Relaxed structures: MgWO4

In MgWO4, one W atom in 4 was replaced by Zr or Ag. All runs used one cell of 24 atoms, in which the atoms and the lattice relaxed.

Zr substituting for W in MgWO4 (P2/c), 1 in 4, spin-polarized, relaxed in r2SCAN (our DFT code):
24
Lattice="-4.6829 0 -5.1177 4.6884 0 -4.9715 4.6857 -5.7307 0.0731" pbc="T T T"
W 2.299 -3.88 -8.766
Mg 0.005 -0.943 -8.828
O 3.5 -5.019 -8.002
O 3.351 -2.228 -7.824
O 1.341 -3.485 -7.161
O 1.097 -0.736 -6.984
Mg 4.683 -4.733 -6.275
W 2.346 -1.842 -6.269
O 3.596 -0.736 -5.554
O -0.96 -0.617 -5.535
O 3.351 -3.485 -5.377
O -1.288 -3.527 -5.324
O 1.341 -2.228 -4.714
O 1.193 -5.019 -4.536
O 6.005 -2.278 -4.463
O 5.843 -5.011 -4.42
W 2.393 -3.88 -3.773
Mg 0.002 -0.966 -3.783
O 3.532 -5.011 -3.001
O 3.37 -2.278 -2.958
O 1.292 -3.527 -2.243
O 0.964 -0.617 -2.032
Zr 2.344 -1.99 -1.225
Mg 4.692 -4.733 -1.146

Zr substituting for W in MgWO4 (P2/c), 1 in 4, spin-polarized, relaxed in PBEsol (our DFT code):
24
Lattice="-4.6777 0 -5.0683 4.7388 0 -4.9744 4.7083 -5.7158 0.047" pbc="T T T"
W 2.415 -3.875 -8.773
Mg 0.053 -0.941 -8.787
O 3.596 -5.009 -7.981
O 3.409 -2.235 -7.821
O 1.406 -3.479 -7.145
O 1.167 -0.74 -6.983
W 2.392 -1.86 -6.253
Mg 4.736 -4.753 -6.226
O 3.618 -0.74 -5.524
O -0.953 -0.63 -5.484
O 3.379 -3.479 -5.361
O -1.27 -3.525 -5.313
O 1.375 -2.235 -4.686
O 1.189 -5.009 -4.525
O 6.072 -2.268 -4.469
O 5.902 -4.987 -4.444
Mg 0.023 -0.947 -3.766
W 2.369 -3.875 -3.733
O 3.561 -4.987 -2.994
O 3.391 -2.268 -2.969
O 1.316 -3.525 -2.219
O 0.999 -0.63 -2.048
Mg 4.727 -4.753 -1.212
Zr 2.362 -1.842 -1.232

Zr substituting for W in MgWO4 (P2/c), 1 in 4, spin-polarized, relaxed in HSE06 (VASP):
24
Lattice="-4.6834 0 -5.1191 4.7086 0 -4.991 4.696 -5.7281 0.0641" pbc="T T T"
W 2.315 -3.867 -8.774
Mg 0.022 -0.951 -8.846
O 3.521 -5.009 -8.031
O 3.371 -2.228 -7.844
O 1.359 -3.486 -7.175
O 1.121 -0.735 -6.999
Mg 4.708 -4.723 -6.312
W 2.364 -1.833 -6.287
O 3.607 -0.735 -5.575
O -0.955 -0.614 -5.551
O 3.368 -3.486 -5.398
O -1.286 -3.525 -5.33
O 1.357 -2.228 -4.73
O 1.207 -5.009 -4.543
O 6.034 -2.277 -4.49
O 5.866 -5.003 -4.424
W 2.412 -3.867 -3.799
Mg 0.009 -0.972 -3.791
O 3.545 -5.003 -3.031
O 3.377 -2.277 -2.965
O 1.305 -3.525 -2.252
O 0.974 -0.614 -2.032
Zr 2.351 -2.05 -1.232
Mg 4.703 -4.723 -1.143

Ag substituting for W in MgWO4 (P2/c), 1 in 4, spin-polarized, relaxed in r2SCAN (our DFT code):
24
Lattice="-4.5736 0 -4.9997 4.7399 0 -5.0069 4.6568 -5.66 -0.0036" pbc="T T T"
Mg 0.146 -0.881 -8.756
W 2.382 -3.837 -8.738
O 3.648 -4.918 -8.037
O 3.459 -2.225 -7.762
O 1.406 -3.439 -7.186
O 1.233 -0.666 -7.006
Mg 4.722 -4.725 -6.284
W 2.432 -1.764 -6.256
O 3.631 -0.666 -5.506
O -1.038 -0.662 -5.435
O -1.213 -3.436 -5.276
O 3.459 -3.439 -5.326
O 1.406 -2.225 -4.75
O 6.046 -2.22 -4.565
O 5.832 -4.982 -4.521
O 1.217 -4.918 -4.474
W 2.483 -3.837 -3.774
Mg 0.062 -1.065 -3.752
O 3.606 -4.982 -2.991
O 3.393 -2.22 -2.947
O 1.338 -3.436 -2.229
O 1.163 -0.662 -2.07
Ag 2.349 -1.99 -1.253
Mg 4.716 -4.725 -1.228

Ag substituting for W in MgWO4 (P2/c), 1 in 4, spin-polarized, relaxed in PBEsol (our DFT code):
24
Lattice="-4.5688 0 -4.9929 4.7452 0 -5.0093 4.657 -5.6585 -0.0082" pbc="T T T"
Mg 0.154 -0.887 -8.752
W 2.393 -3.833 -8.742
O 3.662 -4.92 -8.045
O 3.467 -2.233 -7.765
O 1.413 -3.427 -7.186
O 1.238 -0.667 -7.002
Mg 4.723 -4.725 -6.284
W 2.439 -1.774 -6.255
O 3.639 -0.667 -5.509
O -1.033 -0.658 -5.436
O -1.209 -3.431 -5.271
O 3.464 -3.427 -5.325
O 1.41 -2.233 -4.746
O 6.059 -2.219 -4.571
O 5.829 -4.984 -4.525
O 1.216 -4.92 -4.466
W 2.485 -3.833 -3.769
Mg 0.066 -1.066 -3.751
O 3.617 -4.984 -2.993
O 3.387 -2.219 -2.947
O 1.342 -3.431 -2.231
O 1.165 -0.658 -2.066
Ag 2.351 -1.983 -1.254
Mg 4.723 -4.725 -1.234

Ag substituting for W in MgWO4 (P2/c), 1 in 4, spin-polarized, relaxed in HSE06 (VASP):
24
Lattice="-4.6422 0 -5.0584 4.7104 0 -4.9735 4.6763 -5.7292 0.0425" pbc="T T T"
Mg 0.06 -0.908 -8.778
W 2.343 -3.872 -8.722
O 3.565 -4.987 -7.992
O 3.396 -2.241 -7.775
O 1.362 -3.467 -7.161
O 1.154 -0.711 -6.976
Mg 4.709 -4.74 -6.241
W 2.381 -1.805 -6.249
O 3.608 -0.711 -5.522
O -0.996 -0.639 -5.476
O -1.23 -3.528 -5.274
O 3.399 -3.467 -5.336
O 1.365 -2.241 -4.722
O 1.196 -4.987 -4.506
O 6.058 -2.262 -4.515
O 5.852 -5.015 -4.431
W 2.419 -3.872 -3.775
Mg 0.026 -1.034 -3.762
O 3.552 -5.015 -3.008
O 3.346 -2.262 -2.924
O 1.281 -3.528 -2.25
O 1.047 -0.639 -2.048
Mg 4.694 -4.74 -1.198
Ag 2.347 -2.079 -1.233
